Computed properties of Ba3PtN (Pm-3m)

Ba3PtN was derived from Ba3SnN (Pm-3m) by replacing Sn by Pt.

Method
Our DFT code relaxed the cell in r2SCAN, with our DFT code's soft PAW datasets, plane waves to 500 eV, Gaussian smearing of 0.1 eV. A copy was also relaxed with PBEsol (our DFT code).

Computing times, on virtual CPUs of a shared AMD EPYC server
Method | k-points | One run
r2SCAN (our DFT code) | 6×6×6 | 23 s on 1 CPU
r2SCAN (VASP) | 6×6×6 | not given
PBEsol (our DFT code) | 6×6×6 | 13 s on 1 CPU
LAK (VASP) | 6×6×6 | not given
HSE06 (our DFT code) | 5×5×5 | 31 s on 2 CPUs
HISS (our DFT code) | 5×5×5 | 31 s on 2 CPUs
One run is the wall time to compute the 5-atom cell from scratch, at fixed geometry with those k-points, plus any analysis of its bands, orbitals and charges, which differs between methods.

A machine-learned potential finds that this structure, once disturbed, distorts and gains at least 125 meV per atom. The plasma energy is the unscreened one, from the bands' slopes on the Fermi surface, which was sampled on a fine grid of its own, and not on the k-mesh. It is not the plasmon's energy, which is shifted by transitions between bands. Among metals that have been measured, Drude fits to optical data mostly come within 10% of such values for simple and noble metals. They are up to about 40% lower for transition metals and their compounds, and lower still for strongly correlated ones. Spin-orbit coupling can matter with Pt: in tests on metals with 5d elements, it lowered the plasma energy by 5% typically and 17% at most. The product ρλ of resistivity and mean free path follows from the Fermi surface alone, which was sampled on a fine grid of its own, and not on the k-mesh. It assumes one mean free path λ for all electrons, and gives neither ρ nor λ by itself. The smaller it is, the less resistivity a thin film's or wire's surfaces add. As a guide to real films it is rough: among metals that have been measured, fits to resistivity against thickness match it for some, and are larger for most, at times tenfold. Spin-orbit coupling can matter with Pt: in tests on W and Pt, it raised ρλ by 10 to 25%.

Structure
{"space_group": "Pm-3m (No. 221)", "abc_angstrom": [5.373, 5.373, 5.373], "angles": [90, 90, 90], "sites": [["N", "1b", 0.5, 0.5, 0.5], ["Pt", "1a", 0, 0, 0], ["Ba", "3c", 0, 0.5, 0.5]]}

Properties
Property | r2SCAN | PBEsol
Formation energy (eV/atom) | −0.495 | −0.383
Volume per atom (Å³) | 31.02 | 29.62
Drude plasma energy (mean over directions), in eV | 3.04 | 3.18
Resistivity times mean free path, ρλ (mean over directions), in 10⁻¹⁶ Ω m² | 26.3 | 23.7

It has no band gap in r2SCAN. It has none in HSE06 or HISS either. VdW-DF2 in the program VASP disagrees on the formation energy, giving −0.677 eV/atom.

Stability
At 0 K, PBEsol finds it unstable, with imaginary vibration at the zone centre (down to 186i cm⁻¹).